Relaxed structures: AuCuIn8

In AuCuIn8, every Cu atom was replaced by Ni, Pd or Ag. Each began in the structure of AuCuIn8, and the atoms and the lattice relaxed within its symmetry.

AuCuIn8 (C222), relaxed in PBE (GPAW):
{"group": "C222", "cell": {"a": 6.463, "b": 11.918, "c": 6.471}, "sites": [["Au", "2a", 0, 0, 0], ["Cu", "2c", 0, 0.5, 0.5], ["In", "8l", 0.1664, 0.3691, 0.1831], ["In", "8l", 0.1821, 0.1279, 0.6684]]}

AuCuIn8 (C222), relaxed in PBEsol (SIESTA):
{"group": "C222", "cell": {"a": 6.363, "b": 11.712, "c": 6.369}, "sites": [["Au", "2a", 0, 0, 0], ["Cu", "2c", 0, 0.5, 0.5], ["In", "8l", 0.1636, 0.3683, 0.1815], ["In", "8l", 0.1801, 0.1285, 0.6662]]}

AuNiIn8 (C222), relaxed in PBEsol (SIESTA):
{"group": "C222", "cell": {"a": 6.319, "b": 11.651, "c": 6.301}, "sites": [["Au", "2a", 0, 0, 0], ["In", "8l", 0.1625, 0.3688, 0.1872], ["In", "8l", 0.1884, 0.1263, 0.6639], ["Ni", "2c", 0, 0.5, 0.5]]}

AuPdIn8 (C222), relaxed in PBEsol (SIESTA):
{"group": "C222", "cell": {"a": 6.367, "b": 11.828, "c": 6.377}, "sites": [["Au", "2a", 0, 0, 0], ["In", "8l", 0.166, 0.3676, 0.1788], ["In", "8l", 0.178, 0.1299, 0.668], ["Pd", "2c", 0, 0.5, 0.5]]}

AuAgIn8 (C222), relaxed in PBEsol (SIESTA):
{"group": "C222", "cell": {"a": 6.449, "b": 11.863, "c": 6.45}, "sites": [["Ag", "2c", 0, 0.5, 0.5], ["Au", "2a", 0, 0, 0], ["In", "8l", 0.1672, 0.1326, 0.6711], ["In", "8l", 0.168, 0.3673, 0.1706]]}
